Relaxed structures: Cd2ZnS2Se

In Cd2ZnS2Se, one Cd atom in 8 (site 4 of 4) was replaced by Al, In or Hg. All runs used one cell of 24 atoms, in which the atoms and the lattice relaxed.

Cd2ZnS2Se (P1), relaxed in r2SCAN:
24
Lattice="0.0004 8.1528 0.0002 2.3629 4.0764 -6.7208 -10.6821 -2.0387 -0.0177" pbc="T T T"
Cd -1.262 6.114 -6.722
Cd -1.262 10.191 -6.722
S -2.439 4.076 -5.876
S -2.439 8.152 -5.876
S -5.94 2.038 -5.763
S -5.94 6.114 -5.763
Se 1.163 6.115 -5.741
Se 1.163 10.191 -5.741
Zn -6.087 2.038 -3.418
Cd -2.255 4.076 -3.364
Zn -6.086 6.114 -3.418
Cd -2.255 8.153 -3.364
Zn -9.401 0 -3.306
Zn -9.401 4.076 -3.306
Se -3.738 2.038 -2.602
S -7.141 4.076 -2.631
S 0.2 4.077 -2.59
Se -3.738 6.114 -2.602
S -7.141 8.152 -2.631
S 0.2 8.153 -2.59
Cd -10.608 2.038 -0.067
Cd -10.608 6.114 -0.067
Cd -7.155 0 -0.04
Cd -7.155 4.076 -0.04

Cd2ZnS2Se (P1), relaxed in PBEsol:
24
Lattice="0.0005 8.0903 0.0002 2.3451 4.0451 -6.6641 -10.5976 -2.0232 -0.0161" pbc="T T T"
Cd -1.251 6.067 -6.665
Cd -1.251 10.112 -6.665
S -2.418 4.045 -5.827
S -2.418 8.09 -5.827
S -5.891 2.022 -5.717
S -5.891 6.067 -5.717
Se 1.156 6.068 -5.695
Se 1.156 10.113 -5.694
Zn -6.042 2.022 -3.386
Zn -6.041 6.067 -3.385
Zn -9.33 -0.001 -3.271
Zn -9.329 4.045 -3.271
Cd -2.235 4.045 -3.336
Cd -2.235 8.09 -3.336
Se -3.705 2.022 -2.582
S -7.082 4.045 -2.602
S 0.194 4.045 -2.57
Se -3.705 6.067 -2.581
S -7.082 8.09 -2.602
S 0.194 8.09 -2.57
Cd -10.523 2.022 -0.069
Cd -10.523 6.067 -0.069
Cd -7.098 0 -0.036
Cd -7.098 4.045 -0.036

Cd2ZnS2Se (started in P1), relaxed in HISS:
{"group": "Cm", "cell": {"a": 21.301, "b": 4.068, "c": 7.1, "beta": 109.31}, "sites": [["Cd", "2a", 0.1613, 0, 0.5004], ["Cd", "2a", 0.1696, 0.5, 0.9987], ["Cd", "2a", 0.3351, 0, 0.0034], ["Cd", "2a", 0.4973, 0.5, 0.0068], ["S", "2a", 0.0338, 0, 0.3844], ["S", "2a", 0.2106, 0, 0.8736], ["S", "2a", 0.3728, 0.5, 0.8573], ["S", "2a", 0.3773, 0, 0.3885], ["Se", "2a", 0.0401, 0.5, 0.8554], ["Se", "2a", 0.2171, 0.5, 0.3853], ["Zn", "2a", 0.3408, 0.5, 0.5069], ["Zn", "2a", 0.4945, 0, 0.4893]]}

Cd2ZnS2Se (started in P1), relaxed in HSE06:
{"group": "Cm", "cell": {"a": 21.427, "b": 4.095, "c": 7.142, "beta": 109.31}, "sites": [["Cd", "2a", 0.1614, 0, 0.5005], ["Cd", "2a", 0.1696, 0.5, 0.9987], ["Cd", "2a", 0.335, 0, 0.0031], ["Cd", "2a", 0.4974, 0.5, 0.0068], ["S", "2a", 0.0339, 0, 0.3844], ["S", "2a", 0.2105, 0, 0.8738], ["S", "2a", 0.3728, 0.5, 0.8576], ["S", "2a", 0.3772, 0, 0.3883], ["Se", "2a", 0.0401, 0.5, 0.8555], ["Se", "2a", 0.217, 0.5, 0.3853], ["Zn", "2a", 0.3407, 0.5, 0.5069], ["Zn", "2a", 0.4945, 0, 0.4892]]}

Al substituting for Cd (site 4 of 4) in Cd2ZnS2Se (P1), 1 in 8, relaxed in r2SCAN:
24
Lattice="-0.008 8.1777 -0.0004 2.3393 4.0869 -6.7169 -10.6129 -2.0341 -0.0248" pbc="T T T"
Cd -1.244 6.158 -6.697
Cd -1.239 10.209 -6.699
S -2.458 8.182 -5.886
S -5.935 6.134 -5.773
S -5.862 2.053 -5.74
S -2.392 4.093 -5.681
Se 1.169 6.122 -5.748
Se 1.176 10.232 -5.727
Zn -6.063 2.075 -3.415
Al -2.3 4.101 -3.395
Zn -6.108 6.11 -3.428
Cd -2.208 8.173 -3.377
Zn -9.341 -0.004 -3.302
Zn -9.41 4.106 -3.328
S -0.065 4.088 -2.685
Se -3.591 2.169 -2.637
S -7.145 4.07 -2.645
Se -3.623 6.014 -2.645
S -7.059 8.203 -2.613
S 0.214 8.182 -2.58
Cd -10.573 2.059 -0.123
Cd -7.156 4.086 -0.069
Cd -10.501 6.144 -0.07
Cd -7.109 0.018 -0.025

Al substituting for Cd (site 4 of 4) in Cd2ZnS2Se (P1), 1 in 8, relaxed in PBEsol:
24
Lattice="-0.0096 8.1137 0.0018 2.3216 4.0526 -6.6541 -10.5435 -2.016 -0.0276" pbc="T T T"
Cd -1.235 6.11 -6.634
Cd -1.234 10.127 -6.636
S -2.445 8.116 -5.831
S -5.827 2.035 -5.695
S -2.381 4.06 -5.652
S -5.9 6.087 -5.727
Se 1.162 6.069 -5.696
Se 1.164 10.149 -5.675
Zn -6.027 2.056 -3.38
Al -2.279 4.07 -3.361
Zn -6.072 6.068 -3.394
Zn -9.285 0.003 -3.265
Zn -9.348 4.072 -3.291
Cd -2.198 8.107 -3.343
S -0.036 4.051 -2.655
Se -3.581 2.138 -2.613
S -7.096 4.042 -2.616
Se -3.617 5.98 -2.619
S -7.02 8.137 -2.584
S 0.202 8.115 -2.558
Cd -10.504 2.045 -0.123
Cd -7.107 4.057 -0.065
Cd -10.433 6.096 -0.076
Cd -7.063 0.021 -0.024

Al substituting for Cd (site 4 of 4) in Cd2ZnS2Se (P1), 1 in 8, relaxed in HSE06:
24
Lattice="-0.0103 8.217 -0.0016 2.3579 4.1069 -6.7284 -10.6591 -2.0408 -0.0095" pbc="T T T"
Cd -4.783 4.128 -6.73
Cd -1.245 6.188 -6.702
Cd -1.24 10.26 -6.701
S -2.452 8.222 -5.896
S -5.883 2.063 -5.756
S -5.958 6.168 -5.791
Se 1.18 6.15 -5.768
S -2.394 4.115 -5.689
Se 1.186 10.281 -5.748
Zn -6.083 2.088 -3.412
Al -2.304 4.122 -3.399
Zn -6.118 6.143 -3.427
Cd -2.228 8.217 -3.382
Zn -9.379 -0.008 -3.293
Zn -9.45 4.134 -3.32
S -0.075 4.108 -2.684
Se -3.591 2.185 -2.636
S -7.172 4.095 -2.629
Se -3.617 6.043 -2.641
S -7.09 8.242 -2.595
S 0.197 8.219 -2.579
Cd -10.63 2.07 -0.102
Cd -10.555 6.176 -0.051
Cd -7.178 4.108 -0.047

In substituting for Cd (site 4 of 4) in Cd2ZnS2Se (P1), 1 in 8, relaxed in r2SCAN:
24
Lattice="0.012 8.1594 0.001 2.394 4.0824 -6.7062 -10.8346 -2.0556 -0.0301" pbc="T T T"
Cd -1.269 6.113 -6.681
Cd -1.261 10.192 -6.685
S -2.48 8.156 -5.873
S -6.038 2.031 -5.774
S -2.504 4.073 -5.842
S -6.011 6.113 -5.762
Se 1.184 6.135 -5.753
Se 1.186 10.207 -5.754
Zn -6.233 2.015 -3.429
Zn -6.19 6.117 -3.423
Cd -2.251 8.152 -3.358
Zn -9.522 -0.024 -3.324
In -2.293 4.046 -3.285
Zn -9.49 4.092 -3.322
S -7.255 8.133 -2.651
Se -3.865 1.977 -2.593
S -7.226 4.082 -2.645
S 0.319 4.099 -2.582
Se -3.819 6.144 -2.596
S 0.21 8.166 -2.603
Cd -7.27 -0.013 -0.064
Cd -10.72 2.033 -0.077
Cd -10.736 6.11 -0.085
Cd -7.246 4.069 -0.049

In substituting for Cd (site 4 of 4) in Cd2ZnS2Se (P1), 1 in 8, relaxed in PBEsol:
24
Lattice="0.0053 8.1049 -0.0004 2.3655 4.0543 -6.6579 -10.7305 -2.0331 -0.0337" pbc="T T T"
Cd -1.256 6.082 -6.642
Cd -1.256 10.121 -6.639
S -2.48 4.05 -5.826
S -2.464 8.102 -5.834
S -5.98 2.022 -5.735
S -5.962 6.077 -5.725
Se 1.17 6.086 -5.706
Se 1.167 10.135 -5.709
Zn -6.176 2.011 -3.404
Zn -6.148 6.081 -3.398
Zn -9.439 -0.02 -3.295
In -2.277 4.042 -3.287
Zn -9.414 4.069 -3.291
Cd -2.23 8.102 -3.34
Se -3.811 1.978 -2.584
S -7.163 4.057 -2.619
S 0.282 4.064 -2.562
Se -3.787 6.116 -2.579
S -7.192 8.089 -2.629
S 0.199 8.106 -2.58
Cd -7.206 -0.006 -0.065
Cd -10.625 2.024 -0.077
Cd -10.637 6.074 -0.088
Cd -7.183 4.047 -0.049

In substituting for Cd (site 4 of 4) in Cd2ZnS2Se (P1), 1 in 8, relaxed in HSE06:
24
Lattice="0.0172 8.2055 0.0024 2.4089 4.1058 -6.7257 -10.8554 -2.0741 -0.0176" pbc="T T T"
Cd -1.257 6.14 -6.691
Cd -1.248 10.259 -6.702
S -2.456 8.204 -5.904
S -6.036 2.036 -5.791
S -2.49 4.096 -5.842
S -6.011 6.145 -5.784
Se 1.205 6.17 -5.777
Se 1.206 10.266 -5.775
Zn -6.234 2.015 -3.429
Zn -6.19 6.151 -3.426
Cd -2.236 8.195 -3.389
Zn -9.55 -0.027 -3.318
Zn -9.505 4.108 -3.317
In -2.322 4.059 -3.281
Se -3.848 1.958 -2.588
S -7.227 4.099 -2.632
S 0.281 4.127 -2.591
Se -3.795 6.195 -2.6
S -7.267 8.174 -2.631
S 0.209 8.211 -2.6
Cd -10.747 2.04 -0.064
Cd -10.754 6.136 -0.065
Cd -7.279 -0.018 -0.041
Cd -7.252 4.087 -0.032

Hg substituting for Cd (site 4 of 4) in Cd2ZnS2Se (P1), 1 in 8, relaxed in r2SCAN:
24
Lattice="0.0004 8.1551 0.0002 2.3656 4.0775 -6.7216 -10.6974 -2.0392 -0.0187" pbc="T T T"
Cd -1.272 6.111 -6.719
Cd -1.271 10.199 -6.717
S -2.452 4.077 -5.875
S -2.446 8.155 -5.883
S -5.954 2.038 -5.77
S -5.95 6.116 -5.767
Se 1.158 6.115 -5.748
Se 1.159 10.195 -5.747
Zn -6.101 2.041 -3.426
Zn -6.096 6.114 -3.424
Cd -2.252 8.155 -3.374
Zn -9.41 -0.009 -3.315
Zn -9.41 4.086 -3.316
Hg -2.229 4.077 -3.318
Se -3.756 2.022 -2.6
S -7.152 4.079 -2.636
S 0.231 4.077 -2.583
Se -3.753 6.132 -2.597
S -7.151 8.154 -2.636
S 0.199 8.155 -2.594
Cd -10.626 2.038 -0.061
Cd -10.625 6.116 -0.071
Cd -7.166 0 -0.041
Cd -7.167 4.077 -0.042

Hg substituting for Cd (site 4 of 4) in Cd2ZnS2Se (P1), 1 in 8, relaxed in PBEsol:
24
Lattice="0.0006 8.0938 0.0002 2.3475 4.0469 -6.6669 -10.6103 -2.0242 -0.017" pbc="T T T"
Cd -1.258 6.066 -6.666
Cd -1.257 10.12 -6.664
S -2.427 4.046 -5.831
S -2.422 8.093 -5.835
S -5.902 2.023 -5.724
S -5.899 6.07 -5.721
Se 1.153 6.069 -5.701
Se 1.153 10.119 -5.701
Zn -6.054 2.025 -3.393
Zn -6.05 6.068 -3.391
Zn -9.338 -0.007 -3.28
Hg -2.215 4.046 -3.302
Zn -9.337 4.053 -3.28
Cd -2.231 8.094 -3.347
Se -3.721 2.006 -2.58
S -7.092 4.047 -2.606
S 0.219 4.047 -2.564
Se -3.718 6.087 -2.578
S -7.092 8.093 -2.607
S 0.194 8.094 -2.573
Cd -10.537 2.023 -0.063
Cd -10.537 6.07 -0.072
Cd -7.107 -0.001 -0.039
Cd -7.108 4.047 -0.037

Hg substituting for Cd (site 4 of 4) in Cd2ZnS2Se (P1), 1 in 8, relaxed in HISS:
24
Lattice="0.0002 8.1388 0.0003 2.3584 4.0692 -6.6989 -10.6552 -2.0349 -0.0152" pbc="T T T"
Cd -1.259 6.101 -6.691
Cd -1.259 10.176 -6.69
S -2.43 4.069 -5.858
S -2.427 8.139 -5.864
S -5.922 2.035 -5.757
S -5.922 6.104 -5.756
Se 1.164 6.103 -5.734
Se 1.164 10.174 -5.734
Zn -6.07 2.036 -3.41
Zn -6.069 6.102 -3.41
Cd -2.251 8.139 -3.366
Zn -9.382 -0.005 -3.298
Zn -9.383 4.074 -3.298
Hg -2.245 4.069 -3.326
Se -3.724 2.022 -2.584
S -7.125 4.069 -2.616
S 0.197 4.069 -2.574
Se -3.723 6.117 -2.583
S -7.124 8.138 -2.616
S 0.185 8.139 -2.578
Cd -10.584 2.034 -0.059
Cd -10.581 6.104 -0.062
Cd -7.132 0 -0.033
Cd -7.133 4.069 -0.033

Hg substituting for Cd (site 4 of 4) in Cd2ZnS2Se (P1), 1 in 8, relaxed in HSE06:
24
Lattice="0.0001 8.1928 0.0002 2.3729 4.0963 -6.739 -10.7205 -2.0483 -0.0151" pbc="T T T"
Cd -1.266 6.142 -6.731
Cd -1.266 10.244 -6.73
S -2.443 4.096 -5.896
S -2.44 8.193 -5.9
S -5.959 2.048 -5.793
S -5.958 6.144 -5.792
Se 1.171 6.144 -5.77
Se 1.172 10.242 -5.769
Zn -6.108 2.05 -3.431
Zn -6.106 6.143 -3.43
Cd -2.265 8.193 -3.387
Zn -9.44 -0.005 -3.317
Zn -9.441 4.101 -3.317
Hg -2.263 4.096 -3.346
Se -3.747 2.033 -2.599
S -7.168 4.096 -2.629
S 0.199 4.096 -2.589
Se -3.746 6.16 -2.598
S -7.168 8.192 -2.63
S 0.185 8.193 -2.594
Cd -10.649 2.048 -0.059
Cd -10.647 6.144 -0.063
Cd -7.175 0 -0.031
Cd -7.176 4.096 -0.031
